Relaxed structures: CuCrO2

In CuCrO2, one Cu atom in 8 was replaced by Cd or Pb. All runs used one cell of 32 atoms, in which the atoms and the lattice relaxed.

Cd substituting for Cu in CuCrO2 (Cmcm), 1 in 8, spin-polarized, relaxed in PBEsol:
32
Lattice="-2.9483 -4.8972 -0.0003 -2.9483 4.8972 0.0003 0 -0.0002 -11.7428" pbc="T T T"
O -2.948 -3.261 -10.927
O -4.413 -0.786 -10.684
O -1.484 -0.786 -10.684
O -2.948 1.69 -10.697
Cd -2.948 -3.195 -8.808
Cu -4.421 -0.779 -8.807
Cu -1.476 -0.779 -8.807
Cu -2.948 1.701 -8.808
O -4.412 -0.786 -6.93
O -1.484 -0.786 -6.93
O -2.948 1.691 -6.918
O -2.948 -3.26 -6.688
Cr -2.948 0.023 -5.868
Cr -4.432 -2.427 -5.804
Cr -1.465 -2.427 -5.804
Cr -2.948 4.826 -5.808
O -2.948 -1.622 -4.773
O -4.419 0.77 -4.784
O -1.478 0.77 -4.784
O -2.948 3.203 -4.747
Cu -2.948 -1.614 -2.936
Cu -4.4 0.756 -2.935
Cu -1.497 0.756 -2.935
Cu -2.948 3.202 -2.936
O -2.948 -1.622 -1.1
O -4.418 0.77 -1.086
O -1.478 0.77 -1.086
O -2.948 3.203 -1.125
Cr -4.432 -2.426 -0.068
Cr -1.465 -2.426 -0.068
Cr -2.948 4.826 -0.062
Cr -2.948 0.021 -0.003

Pb substituting for Cu in CuCrO2 (Cmcm), 1 in 8, spin-polarized, relaxed in PBEsol:
{"group": "Amm2", "cell": {"a": 11.865, "b": 5.888, "c": 9.781}, "sites": [["Cr", "4c", 0.2513, 0, 0.4972], ["Cr", "4c", 0.258, 0, 0.0094], ["Cr", "8f", 0.2585, 0.2479, 0.2472], ["Cu", "2a", 0, 0, 0.3247], ["Cu", "2b", 0.5, 0, 0.1744], ["Cu", "2b", 0.5, 0, 0.6637], ["Cu", "4d", 0, 0.2453, 0.0788], ["Cu", "4e", 0.5, 0.2449, 0.4232], ["O", "4c", 0.1631, 0, 0.3269], ["O", "4c", 0.1882, 0, 0.8341], ["O", "4c", 0.3452, 0, 0.6644], ["O", "4c", 0.3478, 0, 0.1739], ["O", "8f", 0.162, 0.2481, 0.5803], ["O", "8f", 0.344, 0.2488, 0.4217], ["Pb", "2a", 0, 0, 0.8247]]}
